Relaxed structures: HfO2

Films of HfO2 with (100) faces were cut to different thicknesses. Each has the bulk's composition, and bare surfaces. The in-plane lattice was held at the bulk's, and all atoms relaxed.

The (100) surface of HfO2 (P42/nmc), 16.2 Å film, relaxed in PBE (VASP):
27
Lattice="3.5888 0 0 0 5.2285 0 0 0 27.4105" pbc="T T F"
O 1.794 3.61 6.315
O 1.794 0.821 6.388
Hf 0 4.745 6.696
Hf 1.794 2.199 7.874
O 0 3.323 8.119
O 0 0.794 8.258
O 1.794 1.842 10.01
O 1.794 4.508 10.213
Hf 0 0.277 10.289
Hf 1.794 2.978 11.792
O 0 1.478 11.904
O 0 4.046 11.93
Hf 0 0.449 13.705
O 1.794 2.111 13.705
O 1.794 4.732 13.705
O 0 1.478 15.506
O 0 4.046 15.48
Hf 1.794 2.978 15.618
Hf 0 0.277 17.122
O 1.794 4.508 17.197
O 1.794 1.842 17.401
O 0 0.794 19.153
O 0 3.323 19.291
Hf 1.794 2.199 19.537
Hf 0 4.745 20.715
O 1.794 0.821 21.023
O 1.794 3.61 21.095

The (100) surface of HfO2 (P42/nmc), 21.6 Å film, relaxed in PBE (VASP):
36
Lattice="3.5888 0 0 0 5.2285 0 0 0 32.8144" pbc="T T F"
O 1.794 1.994 6.129
O 1.794 4.426 6.19
Hf 0 3.13 6.53
Hf 1.794 0.576 7.657
O 0 1.68 7.916
O 0 4.399 8.095
O 1.794 0.274 9.823
O 1.794 2.988 9.988
Hf 0 4.012 10.194
Hf 1.794 1.502 11.469
O 0 2.534 11.679
O 0 0.02 11.806
O 1.794 1.063 13.566
O 1.794 3.769 13.702
Hf 0 4.792 13.891
Hf 1.794 2.288 15.207
O 0 3.313 15.397
O 0 0.789 15.525
O 1.794 1.825 17.289
O 1.794 4.53 17.418
Hf 0 0.326 17.608
Hf 1.794 3.051 18.924
O 0 4.074 19.113
O 0 1.551 19.248
O 1.794 2.594 21.008
O 1.794 0.081 21.135
Hf 0 1.112 21.346
Hf 1.794 3.831 22.62
O 0 4.855 22.827
O 0 2.341 22.991
O 1.794 3.444 24.719
O 1.794 0.934 24.898
Hf 0 2.039 25.157
Hf 1.794 4.713 26.285
O 0 3.417 26.625
O 0 0.62 26.685
